Crystal record: BaCaZnCd (F-43m)

This crystal was built from BaCaZnIn (F-43m) by replacing In by Cd.

We optimised the atoms and lattice with plane-wave r2SCAN in our DFT code, keeping the symmetry. For comparison we relaxed it with PBEsol (our DFT code) and the machine-learned potential PET-OMat-S.

Computing times, on virtual CPUs of a shared AMD EPYC server
Method | k-points | One run
r2SCAN (our DFT code) | 9×9×9 | 46 s on 1 CPU
PBEsol (our DFT code) | 9×9×9 | 22 s on 1 CPU
SCAN+rVV10 (VASP) | 9×9×9 | not given
r2SCAN+rVV10 (VASP) | 9×9×9 | not given
HSE06 (VASP) | 8×8×8 | not given
PET-OMat-S | n/a | under 1 s on 1 CPU
One run is the wall time to compute the 4-atom cell from scratch, at fixed geometry with those k-points, plus any analysis of its bands, orbitals and charges, which differs between methods. HSE06 (VASP) takes its exact exchange from every second k-point along each axis.

The plasma energy is the unscreened one, from the bands' slopes on the Fermi surface, which was sampled on a fine grid of its own, and not on the k-mesh. It is not the plasmon's energy, which is shifted by transitions between bands. Among metals that have been measured, Drude fits to optical data mostly come within 10% of such values for simple and noble metals. They are up to about 40% lower for transition metals and their compounds, and lower still for strongly correlated ones. The resistivity is only the part that phonons cause in a perfect, ordered crystal, by the Boltzmann equation with harmonic phonons and no thermal expansion. In tests, half of 74 compounds measured 1.1 to 2 times r2SCAN's value, or 1.2 to 2.1 times PBEsol's, in part from their defects. A quarter measured more, carbides often several times as much, and a few about a third less than was computed.

Method | Formation energy (eV/atom) | Volume per atom (Å³) | Resistivity from phonons at 300 K (mean over directions), in μΩ cm | Drude plasma energy (mean over directions), in eV
r2SCAN | −0.226 | 31.39 | 53.7 | 3.90
PBEsol | −0.209 | 29.77 | 47.5 | 3.82
PET-OMat-S | −0.241 | 31.87 | n/a | n/a

It has no band gap in r2SCAN. It has none in HSE06 either.

At 0 K, r2SCAN finds no imaginary vibration in a supercell of 32 atoms.

The crystal is cubic (F-43m). Its primitive cell in POSCAR format:
BaCaZnCd
1.0
0 3.9743 3.9743
3.9743 0 3.9743
3.9743 3.9743 0
Ca Zn Cd Ba
1 1 1 1
Direct
0.5 0.5 0.5
0.75 0.75 0.75
0.25 0.25 0.25
0 0 0